Monoclinic MoNb2N3 from first principles

MoNb2N3 was built from TaNb2N3 (Cm; itself made from NbN by substitution) by replacing Ta by Mo.

We optimised the atoms and lattice with plane-wave r2SCAN in our DFT code, keeping the symmetry. For comparison we relaxed it with PBEsol (our DFT code).

Computing times, on virtual CPUs of a shared AMD EPYC server
Method | k-points | One run
r2SCAN (our DFT code) | 13×13×6 | 70 s on 1 CPU
PBEsol (our DFT code) | 13×13×6 | 49 s on 1 CPU
revTPSS (VASP) | 13×13×6 | not given
HSE06 (our DFT code) | 11×11×5 | 2.6 min on 4 CPUs
HISS (our DFT code) | 11×11×5 | 3.1 min on 4 CPUs
RPA@r2SCAN (VASP) | n/a | not given
One run is the wall time to compute the 6-atom cell from scratch, at fixed geometry with those k-points, plus any analysis of its bands, orbitals and charges, which differs between methods. The RPA's time for a cell covers about twenty starts of its program, on the primitive cell and several k-meshes, which count as one run.

The plasma energy is the unscreened one, from the bands' slopes on the Fermi surface, which was sampled on a fine grid of its own, and not on the k-mesh. It is not the plasmon's energy, which is shifted by transitions between bands. Among metals that have been measured, Drude fits to optical data mostly come within 10% of such values for simple and noble metals. They are up to about 40% lower for transition metals and their compounds, and lower still for strongly correlated ones. The mean over directions is a root mean square. The resistivity is only the part that phonons cause in a perfect, ordered crystal, by the Boltzmann equation with harmonic phonons and no thermal expansion. In tests, half of 74 compounds measured 1.1 to 2 times r2SCAN's value, or 1.2 to 2.1 times PBEsol's, in part from their defects. A quarter measured more, carbides often several times as much, and a few about a third less than was computed. The mean over directions is the inverse of the mean conductivity, and is near a polycrystal's value.

Method | Formation energy (eV/atom) | Volume per atom (Å³) | Resistivity from phonons at 300 K (mean over directions), in μΩ cm | Drude plasma energy (mean over directions), in eV
r2SCAN | −1.039 | 10.59 | 34.1 | 3.92
PBEsol | −1.069 | 10.39 | 27.1 | 4.00

It has no band gap in r2SCAN, and the states at the Fermi level are mainly Nb d and Mo d. It has none in HSE06 or HISS either.

At 0 K, r2SCAN finds no imaginary vibration in a supercell of 300 atoms. The RPA's numerical error is about 5 meV per atom in a crystal with a clear gap and 15 in one without, or at times three times that, so it doesn't resolve smaller differences. In RPA@r2SCAN (VASP), at the r2SCAN geometry, this crystal's formation energy from the elements is −0.927 eV/atom.

Monoclinic, Cm (No. 8), with a = 7.632 Å, b = 2.928 Å, c = 5.815 Å, β = 102.2°
N 2a (0.112, 0, 0.778), 2a (0.777, 0, 0.444), 2a (0.445, 0, 0.111)
Nb 2a (0.722, 0, 0.059), 2a (0.390, 0, 0.719)
Mo 2a (0.055, 0, 0.389)